Relaxed structures: Zr4MoIn3

In Zr4MoIn3, one Zr atom in 16 (13-fold site) was replaced by Hf or Ta. All runs used one cell of 32 atoms, in which the atoms and the lattice relaxed.

Zr4MoIn3 (P4/mmm), relaxed in r2SCAN:
{"group": "P4/mmm", "cell": {"a": 3.373, "c": 15.065}, "sites": [["In", "1d", 0.5, 0.5, 0.5], ["In", "2h", 0.5, 0.5, 0.2344], ["Mo", "1c", 0.5, 0.5, 0], ["Zr", "2g", 0, 0, 0.1018], ["Zr", "2g", 0, 0, 0.3649]]}

Zr4MoIn3 (P4/mmm), relaxed in PBEsol:
{"group": "P4/mmm", "cell": {"a": 3.33, "c": 14.992}, "sites": [["In", "1d", 0.5, 0.5, 0.5], ["In", "2h", 0.5, 0.5, 0.2348], ["Mo", "1c", 0.5, 0.5, 0], ["Zr", "2g", 0, 0, 0.1017], ["Zr", "2g", 0, 0, 0.3652]]}

Zr4MoIn3 (P4/mmm), relaxed in r2SCAN+SOC:
{"group": "P4/mmm", "cell": {"a": 3.374, "c": 15.046}, "sites": [["In", "1d", 0.5, 0.5, 0.5], ["In", "2h", 0.5, 0.5, 0.2344], ["Mo", "1c", 0.5, 0.5, 0], ["Zr", "2g", 0, 0, 0.102], ["Zr", "2g", 0, 0, 0.365]]}

Zr4MoIn3 (P4/mmm), relaxed in HSE06:
{"group": "P4/mmm", "cell": {"a": 3.364, "c": 15.074}, "sites": [["In", "1d", 0.5, 0.5, 0.5], ["In", "2h", 0.5, 0.5, 0.234], ["Mo", "1c", 0.5, 0.5, 0], ["Zr", "2g", 0, 0, 0.1009], ["Zr", "2g", 0, 0, 0.3639]]}

Hf substituting for Zr (13-fold site) in Zr4MoIn3 (P4/mmm), 1 in 16, relaxed in r2SCAN:
{"group": "I4mm", "cell": {"a": 6.743, "c": 30.114}, "sites": [["Hf", "2a", 0, 0, 0.05], ["In", "8c", 0.247, 0.247, 0.1169], ["In", "8c", 0.2482, 0.2482, 0.7499], ["In", "8c", 0.2493, 0.2493, 0.3829], ["Mo", "8c", 0.2497, 0.2497, 0.0004], ["Zr", "2a", 0, 0, 0.1832], ["Zr", "2a", 0, 0, 0.3172], ["Zr", "2a", 0, 0, 0.4493], ["Zr", "2a", 0, 0, 0.5515], ["Zr", "2a", 0, 0, 0.6812], ["Zr", "2a", 0, 0, 0.818], ["Zr", "2a", 0, 0, 0.9491], ["Zr", "4b", 0, 0.5, 0.0511], ["Zr", "4b", 0, 0.5, 0.1823], ["Zr", "4b", 0, 0.5, 0.3175], ["Zr", "4b", 0, 0.5, 0.4493]]}

Hf substituting for Zr (13-fold site) in Zr4MoIn3 (P4/mmm), 1 in 16, relaxed in PBEsol:
{"group": "I4mm", "cell": {"a": 6.657, "c": 29.969}, "sites": [["Hf", "2a", 0, 0, 0.0502], ["In", "8c", 0.2478, 0.2478, 0.1172], ["In", "8c", 0.2487, 0.2487, 0.7499], ["In", "8c", 0.2497, 0.2497, 0.3826], ["Mo", "8c", 0.2498, 0.2498, 0.0003], ["Zr", "2a", 0, 0, 0.1832], ["Zr", "2a", 0, 0, 0.3172], ["Zr", "2a", 0, 0, 0.4492], ["Zr", "2a", 0, 0, 0.5513], ["Zr", "2a", 0, 0, 0.6816], ["Zr", "2a", 0, 0, 0.8177], ["Zr", "2a", 0, 0, 0.9492], ["Zr", "4b", 0, 0.5, 0.051], ["Zr", "4b", 0, 0.5, 0.1825], ["Zr", "4b", 0, 0.5, 0.3174], ["Zr", "4b", 0, 0.5, 0.4493]]}

Hf substituting for Zr (13-fold site) in Zr4MoIn3 (P4/mmm), 1 in 16, relaxed in r2SCAN+SOC:
{"group": "I4mm", "cell": {"a": 6.746, "c": 30.054}, "sites": [["Hf", "2a", 0, 0, 0.05], ["In", "8c", 0.2465, 0.2465, 0.1169], ["In", "8c", 0.2474, 0.2474, 0.7499], ["In", "8c", 0.2489, 0.2489, 0.3829], ["Mo", "8c", 0.2497, 0.2497, 0.0004], ["Zr", "2a", 0, 0, 0.1835], ["Zr", "2a", 0, 0, 0.3169], ["Zr", "2a", 0, 0, 0.4493], ["Zr", "2a", 0, 0, 0.5517], ["Zr", "2a", 0, 0, 0.681], ["Zr", "2a", 0, 0, 0.8182], ["Zr", "2a", 0, 0, 0.9489], ["Zr", "4b", 0, 0.5, 0.0513], ["Zr", "4b", 0, 0.5, 0.1823], ["Zr", "4b", 0, 0.5, 0.3175], ["Zr", "4b", 0, 0.5, 0.4492]]}

Hf substituting for Zr (13-fold site) in Zr4MoIn3 (P4/mmm), 1 in 16, relaxed in HSE06:
{"group": "I4mm", "cell": {"a": 6.728, "c": 30.11}, "sites": [["Hf", "2a", 0, 0, 0.0498], ["In", "8c", 0.2478, 0.2478, 0.1168], ["In", "8c", 0.2482, 0.2482, 0.7499], ["In", "8c", 0.2494, 0.2494, 0.3831], ["Mo", "8c", 0.2499, 0.2499, 0.0002], ["Zr", "2a", 0, 0, 0.1826], ["Zr", "2a", 0, 0, 0.3177], ["Zr", "2a", 0, 0, 0.4496], ["Zr", "2a", 0, 0, 0.5509], ["Zr", "2a", 0, 0, 0.6809], ["Zr", "2a", 0, 0, 0.8185], ["Zr", "2a", 0, 0, 0.9494], ["Zr", "4b", 0, 0.5, 0.0506], ["Zr", "4b", 0, 0.5, 0.1818], ["Zr", "4b", 0, 0.5, 0.318], ["Zr", "4b", 0, 0.5, 0.4496]]}

Ta substituting for Zr (13-fold site) in Zr4MoIn3 (P4/mmm), 1 in 16, relaxed in r2SCAN:
{"group": "I4mm", "cell": {"a": 6.721, "c": 30.129}, "sites": [["In", "8c", 0.2347, 0.2347, 0.1162], ["In", "8c", 0.2379, 0.2379, 0.7494], ["In", "8c", 0.2427, 0.2427, 0.3828], ["Mo", "8c", 0.2479, 0.2479, 0.0016], ["Ta", "2a", 0, 0, 0.0454], ["Zr", "2a", 0, 0, 0.1876], ["Zr", "2a", 0, 0, 0.3137], ["Zr", "2a", 0, 0, 0.4524], ["Zr", "2a", 0, 0, 0.5547], ["Zr", "2a", 0, 0, 0.6761], ["Zr", "2a", 0, 0, 0.821], ["Zr", "2a", 0, 0, 0.948], ["Zr", "4b", 0, 0.5, 0.0521], ["Zr", "4b", 0, 0.5, 0.1818], ["Zr", "4b", 0, 0.5, 0.317], ["Zr", "4b", 0, 0.5, 0.4494]]}

Ta substituting for Zr (13-fold site) in Zr4MoIn3 (P4/mmm), 1 in 16, relaxed in PBEsol:
{"group": "I4mm", "cell": {"a": 6.637, "c": 29.989}, "sites": [["In", "8c", 0.2366, 0.2366, 0.1165], ["In", "8c", 0.2399, 0.2399, 0.7494], ["In", "8c", 0.244, 0.244, 0.3826], ["Mo", "8c", 0.2481, 0.2481, 0.0016], ["Ta", "2a", 0, 0, 0.046], ["Zr", "2a", 0, 0, 0.187], ["Zr", "2a", 0, 0, 0.314], ["Zr", "2a", 0, 0, 0.452], ["Zr", "2a", 0, 0, 0.5541], ["Zr", "2a", 0, 0, 0.6769], ["Zr", "2a", 0, 0, 0.8202], ["Zr", "2a", 0, 0, 0.9484], ["Zr", "4b", 0, 0.5, 0.0519], ["Zr", "4b", 0, 0.5, 0.182], ["Zr", "4b", 0, 0.5, 0.3169], ["Zr", "4b", 0, 0.5, 0.4495]]}

Ta substituting for Zr (13-fold site) in Zr4MoIn3 (P4/mmm), 1 in 16, relaxed in r2SCAN+SOC:
{"group": "I4mm", "cell": {"a": 6.722, "c": 30.099}, "sites": [["In", "8c", 0.2347, 0.2347, 0.1162], ["In", "8c", 0.2379, 0.2379, 0.7494], ["In", "8c", 0.2428, 0.2428, 0.3828], ["Mo", "8c", 0.2479, 0.2479, 0.0016], ["Ta", "2a", 0, 0, 0.0456], ["Zr", "2a", 0, 0, 0.1876], ["Zr", "2a", 0, 0, 0.3137], ["Zr", "2a", 0, 0, 0.4523], ["Zr", "2a", 0, 0, 0.5547], ["Zr", "2a", 0, 0, 0.6761], ["Zr", "2a", 0, 0, 0.821], ["Zr", "2a", 0, 0, 0.948], ["Zr", "4b", 0, 0.5, 0.0522], ["Zr", "4b", 0, 0.5, 0.1818], ["Zr", "4b", 0, 0.5, 0.317], ["Zr", "4b", 0, 0.5, 0.4493]]}

Ta substituting for Zr (13-fold site) in Zr4MoIn3 (P4/mmm), 1 in 16, relaxed in HSE06:
{"group": "I4mm", "cell": {"a": 6.694, "c": 30.222}, "sites": [["In", "8c", 0.2361, 0.2361, 0.1161], ["In", "8c", 0.2399, 0.2399, 0.7495], ["In", "8c", 0.2442, 0.2442, 0.383], ["Mo", "8c", 0.2481, 0.2481, 0.0016], ["Ta", "2a", 0, 0, 0.0451], ["Zr", "2a", 0, 0, 0.1864], ["Zr", "2a", 0, 0, 0.3149], ["Zr", "2a", 0, 0, 0.4524], ["Zr", "2a", 0, 0, 0.5538], ["Zr", "2a", 0, 0, 0.6769], ["Zr", "2a", 0, 0, 0.8203], ["Zr", "2a", 0, 0, 0.949], ["Zr", "4b", 0, 0.5, 0.0517], ["Zr", "4b", 0, 0.5, 0.1815], ["Zr", "4b", 0, 0.5, 0.3174], ["Zr", "4b", 0, 0.5, 0.4498]]}
